Relaxed structures: Li2TaO3

Films of Li2TaO3 with (010) faces were cut to different thicknesses. Each has the bulk's composition, and bare surfaces. Indices refer to the conventional cell of the ordered crystal (C2/m). On the cubic axes of the simpler crystal in which Li and Ta aren't told apart, (010) is of the type {110}. The in-plane lattice was held at the bulk's, and all atoms relaxed.

Li2TaO3 (C2/m), relaxed in LDA (SIESTA):
{"group": "C2/m", "cell": {"a": 5.159, "b": 8.692, "c": 5.152, "beta": 107.83}, "sites": [["Li", "2a", 0, 0, 0], ["Li", "2d", 0, 0.5, 0.5], ["Li", "4g", 0, 0.3433, 0], ["O", "4i", 0.2451, 0.5, 0.235], ["O", "8j", 0.239, 0.1741, 0.2712], ["Ta", "4h", 0, 0.1506, 0.5]]}

The (010) surface of Li2TaO3 (C2/m), 4.4 Å film, relaxed in HSE06 (VASP):
12
Lattice="5.2599 -0.005 0 -1.6311 4.9669 0 0 0 16.0594" pbc="T T F"
O 3.31 1.403 6.444
O 0.319 3.559 6.444
Li 0 0 6.769
Ta 1.814 2.481 6.771
Li 2.63 -0.002 8.03
O 0.864 1.17 8.03
Li -0.816 2.483 8.03
O 2.765 3.792 8.03
Li 0 0 9.29
Ta 1.814 2.481 9.288
O 3.31 1.403 9.615
O 0.319 3.559 9.615

The (010) surface of Li2TaO3 (C2/m), 4.4 Å film, relaxed in PBEsol (Quantum ESPRESSO):
12
Lattice="5.2293 0.0001 0 -1.6168 4.9608 0 0 0 16.0594" pbc="T T F"
O 3.308 1.392 6.444
O 0.304 3.569 6.444
Li 0 0 6.748
Ta 1.806 2.48 6.769
Li 2.615 0 8.03
O 0.855 1.171 8.03
Li -0.808 2.48 8.03
O 2.757 3.79 8.03
Li 0 0 9.311
Ta 1.806 2.48 9.29
O 3.308 1.392 9.615
O 0.304 3.569 9.615

The (010) surface of Li2TaO3 (C2/m), 4.4 Å film, relaxed in r2SCAN (VASP):
12
Lattice="5.2371 -0.0001 0 -1.6194 4.976 0 0 0 16.0594" pbc="T T F"
O 3.313 1.397 6.457
O 0.305 3.579 6.457
Li 0 0 6.752
Ta 1.809 2.488 6.769
Li 2.619 0 8.03
O 0.853 1.171 8.03
Li -0.81 2.488 8.03
O 2.765 3.805 8.03
Li 0 0 9.308
Ta 1.809 2.488 9.291
O 3.313 1.397 9.603
O 0.305 3.579 9.603

The (010) surface of Li2TaO3 (C2/m), 4.4 Å film, relaxed in LDA (SIESTA):
12
Lattice="5.1531 0.0034 0 -1.5902 4.9102 0 0 0 16.0594" pbc="T T F"
O 3.275 1.37 6.473
O 0.288 3.544 6.473
Li 0 0 6.735
Ta 1.781 2.457 6.777
Li 2.577 0.002 8.03
O 0.843 1.165 8.03
Li -0.795 2.455 8.03
O 2.72 3.749 8.03
Li 0 0 9.324
Ta 1.781 2.457 9.282
O 3.275 1.37 9.587
O 0.288 3.544 9.587

The (010) surface of Li2TaO3 (C2/m), 8.8 Å film, relaxed in HSE06 (VASP):
24
Lattice="5.2599 -0.005 0 -1.6311 4.9669 0 0 0 20.4434" pbc="T T F"
O 3.321 1.386 6.485
O 0.308 3.576 6.485
Li 0 0 6.803
Ta 1.814 2.481 6.802
Li 2.63 -0.002 7.713
Li -0.816 2.483 7.718
O 0.85 1.186 7.982
O 2.779 3.776 7.982
Li 0 0 9.442
Ta 1.814 2.481 9.379
O 3.384 1.328 9.617
O 0.245 3.634 9.617
O 1.06 1.15 10.826
O 2.568 3.812 10.826
Li -0.816 2.483 11.001
Ta 2.63 -0.002 11.064
O 3.595 1.292 12.462
O 0.034 3.67 12.462
Li 0 0 12.725
Li 1.814 2.481 12.731
Ta 2.63 -0.002 13.642
Li -0.816 2.483 13.64
O 1.124 1.093 13.959
O 2.505 3.869 13.959

The (010) surface of Li2TaO3 (C2/m), 8.8 Å film, relaxed in PBEsol (Quantum ESPRESSO):
24
Lattice="5.2293 0.0001 0 -1.6168 4.9608 0 0 0 20.4434" pbc="T T F"
O 3.319 1.378 6.486
O 0.294 3.583 6.486
Li 0 0 6.764
Ta 1.806 2.48 6.803
Li 2.615 0 7.721
Li -0.808 2.48 7.74
O 0.842 1.182 7.979
O 2.771 3.779 7.979
Li 0 0 9.438
Ta 1.806 2.48 9.386
O 3.382 1.325 9.616
O 0.231 3.636 9.616
O 1.039 1.156 10.827
O 2.573 3.805 10.827
Li -0.808 2.48 11.005
Ta 2.615 0 11.057
O 3.579 1.299 12.464
O 0.033 3.662 12.464
Li 0 0 12.703
Li 1.806 2.48 12.723
Ta 2.615 0 13.64
Li -0.808 2.48 13.679
O 1.102 1.103 13.957
O 2.51 3.858 13.957

The (010) surface of Li2TaO3 (C2/m), 8.8 Å film, relaxed in r2SCAN (VASP):
24
Lattice="5.2371 -0.0001 0 -1.6194 4.976 0 0 0 20.4434" pbc="T T F"
O 3.324 1.38 6.494
O 0.294 3.596 6.494
Li 0 0 6.769
Ta 1.809 2.488 6.792
Li 2.619 0 7.724
Li -0.81 2.488 7.723
O 0.84 1.184 7.973
O 2.778 3.792 7.973
Li 0 0 9.427
Ta 1.809 2.488 9.377
O 3.383 1.328 9.614
O 0.235 3.648 9.614
O 1.044 1.16 10.83
O 2.573 3.816 10.83
Li -0.81 2.488 11.017
Ta 2.619 0 11.067
O 3.588 1.304 12.471
O 0.03 3.672 12.471
Li 0 0 12.72
Li 1.809 2.488 12.719
Ta 2.619 0 13.652
Li -0.81 2.488 13.675
O 1.103 1.108 13.95
O 2.514 3.868 13.95

The (010) surface of Li2TaO3 (C2/m), 8.8 Å film, relaxed in LDA (SIESTA):
24
Lattice="5.1531 0.0034 0 -1.5902 4.9102 0 0 0 20.4434" pbc="T T F"
O 3.285 1.357 6.539
O 0.278 3.557 6.539
Li 0 0 6.778
Ta 1.781 2.457 6.828
Li 2.577 0.002 7.802
Li -0.795 2.455 7.833
O 0.831 1.174 8.017
O 2.732 3.739 8.017
Li 0 0 9.444
Ta 1.781 2.457 9.388
O 3.343 1.302 9.607
O 0.22 3.612 9.607
O 1.015 1.157 10.837
O 2.548 3.757 10.837
Li -0.795 2.455 10.999
Ta 2.577 0.002 11.056
O 3.527 1.284 12.427
O 0.036 3.629 12.427
Li 0 0 12.61
Li 1.781 2.457 12.641
Ta 2.577 0.002 13.615
Li -0.795 2.455 13.666
O 1.073 1.102 13.905
O 2.49 3.812 13.905

The (010) surface of Li2TaO3 (C2/m), 13.2 Å film, relaxed in HSE06 (VASP):
36
Lattice="5.2599 -0.005 0 -1.6311 4.9669 0 0 0 24.8274" pbc="T T F"
O 3.32 1.387 6.477
O 0.309 3.575 6.477
Li 0 0 6.8
Ta 1.814 2.481 6.797
Li 2.63 -0.002 7.733
Li -0.816 2.483 7.735
O 0.852 1.187 7.986
O 2.777 3.775 7.986
Li 0 0 9.424
Ta 1.814 2.481 9.372
O 3.373 1.325 9.597
O 0.256 3.637 9.597
O 1.054 1.173 10.876
O 2.575 3.789 10.876
Li -0.816 2.483 11.031
Ta 2.63 -0.002 11.096
Li 0 0 12.414
O 3.612 1.252 12.414
Li 1.814 2.481 12.414
O 0.017 3.71 12.414
Ta 2.63 -0.002 13.732
Li -0.816 2.483 13.797
O 1.054 1.173 13.952
O 2.575 3.789 13.952
O 3.373 1.325 15.23
O 0.256 3.637 15.23
Li 0 0 15.403
Ta 1.814 2.481 15.456
O 0.852 1.187 16.842
O 2.777 3.775 16.842
Li 2.63 -0.002 17.094
Li -0.816 2.483 17.092
Li 0 0 18.027
Ta 1.814 2.481 18.03
O 3.32 1.387 18.351
O 0.309 3.575 18.351

The (010) surface of Li2TaO3 (C2/m), 13.2 Å film, relaxed in PBEsol (Quantum ESPRESSO):
36
Lattice="5.2293 0.0001 0 -1.6168 4.9608 0 0 0 24.8274" pbc="T T F"
O 3.317 1.378 6.479
O 0.296 3.583 6.479
Li 0 0 6.764
Ta 1.806 2.48 6.799
Li 2.615 0 7.744
Li -0.808 2.48 7.75
O 0.842 1.184 7.983
O 2.77 3.777 7.983
Li 0 0 9.42
Ta 1.806 2.48 9.379
O 3.369 1.318 9.597
O 0.243 3.643 9.597
O 1.034 1.177 10.875
O 2.579 3.784 10.875
Li -0.808 2.48 11.027
Ta 2.615 0 11.088
Li 0 0 12.414
O 3.595 1.257 12.414
Li 1.806 2.48 12.414
O 0.018 3.703 12.414
Ta 2.615 0 13.739
Li -0.808 2.48 13.8
O 1.034 1.177 13.952
O 2.579 3.784 13.952
O 3.369 1.318 15.23
O 0.243 3.643 15.23
Li 0 0 15.407
Ta 1.806 2.48 15.449
O 0.842 1.184 16.844
O 2.77 3.777 16.844
Li 2.615 0 17.083
Li -0.808 2.48 17.077
Ta 1.806 2.48 18.029
Li 0 0 18.064
O 3.317 1.378 18.349
O 0.296 3.583 18.349

The (010) surface of Li2TaO3 (C2/m), 13.2 Å film, relaxed in r2SCAN (VASP):
36
Lattice="5.2371 -0.0001 0 -1.6194 4.976 0 0 0 24.8274" pbc="T T F"
O 3.324 1.384 6.48
O 0.294 3.592 6.48
Li 0 0 6.75
Ta 1.809 2.488 6.784
Li 2.619 0 7.719
Li -0.81 2.488 7.751
O 0.844 1.183 7.971
O 2.774 3.793 7.971
Li 0 0 9.402
Ta 1.809 2.488 9.365
O 3.374 1.329 9.59
O 0.243 3.647 9.59
O 1.038 1.179 10.875
O 2.579 3.796 10.875
Li -0.81 2.488 11.027
Ta 2.619 0 11.091
Li 0 0 12.414
O 3.599 1.267 12.414
Li 1.809 2.488 12.414
O 0.018 3.709 12.414
Ta 2.619 0 13.736
Li -0.81 2.488 13.8
O 1.038 1.179 13.953
O 2.579 3.796 13.953
O 3.374 1.329 15.237
O 0.243 3.647 15.237
Li 0 0 15.425
Ta 1.809 2.488 15.462
O 0.844 1.183 16.857
O 2.774 3.793 16.857
Li 2.619 0 17.108
Li -0.81 2.488 17.076
Ta 1.809 2.488 18.043
Li 0 0 18.077
O 3.324 1.384 18.347
O 0.294 3.592 18.347

The (010) surface of Li2TaO3 (C2/m), 13.2 Å film, relaxed in LDA (SIESTA):
36
Lattice="5.1531 0.0034 0 -1.5902 4.9102 0 0 0 24.8274" pbc="T T F"
O 3.284 1.357 6.554
O 0.279 3.556 6.554
Li 0 0 6.797
Ta 1.781 2.457 6.846
Li 2.577 0.002 7.837
Li -0.795 2.455 7.861
O 0.832 1.175 8.04
O 2.731 3.739 8.04
Ta 1.781 2.457 9.403
Li 0 0 9.452
O 3.333 1.299 9.616
O 0.229 3.615 9.616
O 1.01 1.173 10.897
O 2.552 3.74 10.897
Li -0.795 2.455 11.043
Ta 2.577 0.002 11.101
Li 0 0 12.414
O 3.542 1.251 12.414
Li 1.781 2.457 12.414
O 0.021 3.662 12.414
Ta 2.577 0.002 13.726
Li -0.795 2.455 13.785
O 1.01 1.173 13.931
O 2.552 3.74 13.931
O 3.333 1.299 15.212
O 0.229 3.615 15.212
Li 0 0 15.376
Ta 1.781 2.457 15.425
O 0.832 1.175 16.788
O 2.731 3.739 16.788
Li 2.577 0.002 16.991
Li -0.795 2.455 16.967
Li 0 0 18.03
Ta 1.781 2.457 17.982
O 3.284 1.357 18.273
O 0.279 3.556 18.273
